Relaxed structures: Sc3AlN4

In Sc3AlN4, one Sc atom in 12 (site 1 of 2) was replaced by Ti or Pb. All runs used one cell of 32 atoms, in which the atoms and the lattice relaxed.

Ti substituting for Sc (site 1 of 2) in Sc3AlN4 (R-3m), 1 in 12, relaxed in r2SCAN:
{"group": "R3m", "cell": {"a": 6.188, "c": 30.26}, "sites": [["Al", "3a", 0, 0, 0.0015], ["Al", "9b", 0.003, 0.5015, 0.9996], ["N", "3a", 0, 0, 0.1235], ["N", "3a", 0, 0, 0.3701], ["N", "3a", 0, 0, 0.6296], ["N", "3a", 0, 0, 0.8768], ["N", "9b", 0.0009, 0.5005, 0.1238], ["N", "9b", 0.0104, 0.5052, 0.8781], ["N", "9b", 0.1678, 0.3355, 0.7029], ["N", "9b", 0.1721, 0.3442, 0.9617], ["Sc", "3a", 0, 0, 0.5004], ["Sc", "3a", 0, 0, 0.7467], ["Sc", "9b", 0.0007, 0.5003, 0.5001], ["Sc", "9b", 0.1669, 0.3338, 0.0807], ["Sc", "9b", 0.1673, 0.3346, 0.5869], ["Ti", "3a", 0, 0, 0.2503]]}

Ti substituting for Sc (site 1 of 2) in Sc3AlN4 (R-3m), 1 in 12, relaxed in PBEsol:
{"group": "R3m", "cell": {"a": 6.159, "c": 30.084}, "sites": [["Al", "3a", 0, 0, 0.9987], ["Al", "9b", 0.1679, 0.3359, 0.3337], ["N", "3a", 0, 0, 0.1232], ["N", "3a", 0, 0, 0.3707], ["N", "3a", 0, 0, 0.6297], ["N", "3a", 0, 0, 0.8765], ["N", "9b", 0.0019, 0.5009, 0.6302], ["N", "9b", 0.0108, 0.5054, 0.3719], ["N", "9b", 0.1671, 0.3343, 0.2095], ["N", "9b", 0.1719, 0.3437, 0.4553], ["Sc", "3a", 0, 0, 0.2532], ["Sc", "3a", 0, 0, 0.4996], ["Sc", "9b", 0.0004, 0.5002, 0.2525], ["Sc", "9b", 0.0012, 0.5006, 0.7466], ["Sc", "9b", 0.167, 0.3339, 0.8333], ["Ti", "3a", 0, 0, 0.7497]]}

Pb substituting for Sc (site 1 of 2) in Sc3AlN4 (R-3m), 1 in 12, relaxed in r2SCAN:
{"group": "R3m", "cell": {"a": 6.242, "c": 30.633}, "sites": [["Al", "3a", 0, 0, 0.4981], ["Al", "9b", 0.0025, 0.5012, 0.4987], ["N", "3a", 0, 0, 0.1294], ["N", "3a", 0, 0, 0.3765], ["N", "3a", 0, 0, 0.6229], ["N", "3a", 0, 0, 0.8706], ["N", "9b", 0, 0.5, 0.1297], ["N", "9b", 0.0009, 0.5005, 0.3769], ["N", "9b", 0.0104, 0.5052, 0.6247], ["N", "9b", 0.1683, 0.3366, 0.2021], ["Pb", "3a", 0, 0, 0.2484], ["Sc", "3a", 0, 0, 0.0013], ["Sc", "3a", 0, 0, 0.7527], ["Sc", "9b", 0.0004, 0.5002, 0.7527], ["Sc", "9b", 0.1669, 0.3337, 0.5807], ["Sc", "9b", 0.1679, 0.3359, 0.3346]]}

Pb substituting for Sc (site 1 of 2) in Sc3AlN4 (R-3m), 1 in 12, relaxed in PBEsol:
{"group": "R3m", "cell": {"a": 6.213, "c": 30.472}, "sites": [["Al", "3a", 0, 0, 0.0021], ["Al", "9b", 0.1678, 0.3357, 0.3347], ["N", "3a", 0, 0, 0.1236], ["N", "3a", 0, 0, 0.3708], ["N", "3a", 0, 0, 0.6291], ["N", "3a", 0, 0, 0.8771], ["N", "9b", 0.0036, 0.5018, 0.6312], ["N", "9b", 0.1667, 0.3334, 0.7038], ["N", "9b", 0.1672, 0.3344, 0.4565], ["N", "9b", 0.1723, 0.3446, 0.2084], ["Pb", "3a", 0, 0, 0.2514], ["Sc", "3a", 0, 0, 0.4986], ["Sc", "3a", 0, 0, 0.7474], ["Sc", "9b", 0.0005, 0.5003, 0.2525], ["Sc", "9b", 0.0026, 0.5013, 0.4987], ["Sc", "9b", 0.1668, 0.3337, 0.0808]]}
